Relaxed structures: PbSe2

Biaxial strain was applied to PbSe2 in the (111) plane. Positive strain is tensile. The atoms and the rest of the lattice relaxed, so that the only stress is the imposed one.

PbSe2 (Pa-3), relaxed in HSE06 (our DFT code):
{"group": "Pa-3", "cell": {"a": 7.238}, "sites": [["Pb", "4a", 0, 0, 0], ["Se", "8c", 0.094, 0.594, 0.906]]}

PbSe2 (Pa-3), relaxed in LDA (CP2K):
{"group": "Pa-3", "cell": {"a": 7.033}, "sites": [["Pb", "4a", 0, 0, 0], ["Se", "8c", 0.0976, 0.5976, 0.9024]]}

PbSe2 (Pa-3), -1.2% biaxial strain in the (111) plane, relaxed in HSE06 (our DFT code):
{"group": "R-3", "cell": {"a": 10.113, "c": 12.751}, "sites": [["Pb", "3a", 0, 0, 0], ["Pb", "9e", 0, 0.5, 0], ["Se", "6c", 0, 0, 0.4077], ["Se", "18f", 0.0393, 0.2699, 0.8631]]}

PbSe2 (Pa-3), -1.2% biaxial strain in the (111) plane, relaxed in PBEsol (our DFT code):
{"group": "R-3", "cell": {"a": 9.982, "c": 12.61}, "sites": [["Pb", "3a", 0, 0, 0], ["Pb", "9e", 0, 0.5, 0], ["Se", "6c", 0, 0, 0.4061], ["Se", "18f", 0.0368, 0.2688, 0.8635]]}

PbSe2 (Pa-3), -1.2% biaxial strain in the (111) plane, relaxed in r2SCAN (our DFT code):
{"group": "R-3", "cell": {"a": 10.1, "c": 12.74}, "sites": [["Pb", "3a", 0, 0, 0], ["Pb", "9e", 0, 0.5, 0], ["Se", "6c", 0, 0, 0.4071], ["Se", "18f", 0.0385, 0.2695, 0.8632]]}

PbSe2 (Pa-3), -1.2% biaxial strain in the (111) plane, relaxed in LDA (CP2K):
{"group": "R-3", "cell": {"a": 9.826, "c": 12.42}, "sites": [["Pb", "3a", 0, 0, 0], ["Pb", "9e", 0, 0.5, 0], ["Se", "6c", 0, 0, 0.4043], ["Se", "18f", 0.0345, 0.2676, 0.8641]]}

PbSe2 (Pa-3), +1.2% biaxial strain in the (111) plane, relaxed in HSE06 (our DFT code):
{"group": "R-3", "cell": {"a": 10.359, "c": 12.318}, "sites": [["Pb", "3a", 0, 0, 0], ["Pb", "9e", 0, 0.5, 0], ["Se", "6c", 0, 0, 0.4042], ["Se", "18f", 0.0434, 0.7719, 0.8663]]}

PbSe2 (Pa-3), +1.2% biaxial strain in the (111) plane, relaxed in PBEsol (our DFT code):
{"group": "R-3", "cell": {"a": 10.225, "c": 12.13}, "sites": [["Pb", "3a", 0, 0, 0], ["Pb", "9e", 0, 0.5, 0], ["Se", "6c", 0, 0, 0.4022], ["Se", "18f", 0.0411, 0.7709, 0.8672]]}

PbSe2 (Pa-3), +1.2% biaxial strain in the (111) plane, relaxed in r2SCAN (our DFT code):
{"group": "R-3", "cell": {"a": 10.345, "c": 12.292}, "sites": [["Pb", "3a", 0, 0, 0], ["Pb", "9e", 0, 0.5, 0], ["Se", "6c", 0, 0, 0.4035], ["Se", "18f", 0.0426, 0.7715, 0.8667]]}

PbSe2 (Pa-3), +1.2% biaxial strain in the (111) plane, relaxed in LDA (CP2K):
{"group": "R-3", "cell": {"a": 10.065, "c": 11.931}, "sites": [["Pb", "3a", 0, 0, 0], ["Pb", "9e", 0, 0.5, 0], ["Se", "6c", 0, 0, 0.4003], ["Se", "18f", 0.0387, 0.7698, 0.8678]]}

PbSe2 (Pa-3), +2.4% biaxial strain in the (111) plane, relaxed in HSE06 (our DFT code):
{"group": "R-3", "cell": {"a": 10.482, "c": 12.095}, "sites": [["Pb", "3a", 0, 0, 0], ["Pb", "9e", 0, 0.5, 0], ["Se", "6c", 0, 0, 0.4023], ["Se", "18f", 0.0454, 0.7731, 0.8682]]}

PbSe2 (Pa-3), +2.4% biaxial strain in the (111) plane, relaxed in PBEsol (our DFT code):
{"group": "R-3", "cell": {"a": 10.346, "c": 11.879}, "sites": [["Pb", "3a", 0, 0, 0], ["Pb", "9e", 0, 0.5, 0], ["Se", "6c", 0, 0, 0.4], ["Se", "18f", 0.0433, 0.7724, 0.8694]]}

PbSe2 (Pa-3), +2.4% biaxial strain in the (111) plane, relaxed in r2SCAN (our DFT code):
{"group": "R-3", "cell": {"a": 10.468, "c": 12.061}, "sites": [["Pb", "3a", 0, 0, 0], ["Pb", "9e", 0, 0.5, 0], ["Se", "6c", 0, 0, 0.4016], ["Se", "18f", 0.0447, 0.7728, 0.8686]]}

PbSe2 (Pa-3), +2.4% biaxial strain in the (111) plane, relaxed in LDA (CP2K):
{"group": "R-3", "cell": {"a": 10.184, "c": 11.674}, "sites": [["Pb", "3a", 0, 0, 0], ["Pb", "9e", 0, 0.5, 0], ["Se", "6c", 0, 0, 0.3981], ["Se", "18f", 0.0409, 0.7713, 0.87]]}

PbSe2 (Pa-3), +2.4% biaxial strain in the (111) plane, other dimensions held, relaxed in HSE06 (our DFT code):
{"group": "R-3", "cell": {"a": 10.482, "c": 12.536}, "sites": [["Pb", "3a", 0, 0, 0], ["Pb", "9e", 0, 0.5, 0], ["Se", "6c", 0, 0, 0.4056], ["Se", "18f", 0.0443, 0.7723, 0.8656]]}

PbSe2 (Pa-3), +2.4% biaxial strain in the (111) plane, other dimensions held, relaxed in PBEsol (our DFT code):
{"group": "R-3", "cell": {"a": 10.346, "c": 12.374}, "sites": [["Pb", "3a", 0, 0, 0], ["Pb", "9e", 0, 0.5, 0], ["Se", "6c", 0, 0, 0.4039], ["Se", "18f", 0.042, 0.7712, 0.8662]]}

PbSe2 (Pa-3), +2.4% biaxial strain in the (111) plane, other dimensions held, relaxed in r2SCAN (our DFT code):
{"group": "R-3", "cell": {"a": 10.468, "c": 12.52}, "sites": [["Pb", "3a", 0, 0, 0], ["Pb", "9e", 0, 0.5, 0], ["Se", "6c", 0, 0, 0.405], ["Se", "18f", 0.0435, 0.7719, 0.8658]]}

PbSe2 (Pa-3), +2.4% biaxial strain in the (111) plane, other dimensions held, relaxed in LDA (CP2K):
{"group": "R-3", "cell": {"a": 10.184, "c": 12.181}, "sites": [["Pb", "3a", 0, 0, 0], ["Pb", "9e", 0, 0.5, 0], ["Se", "6c", 0, 0, 0.4021], ["Se", "18f", 0.0396, 0.7701, 0.8668]]}
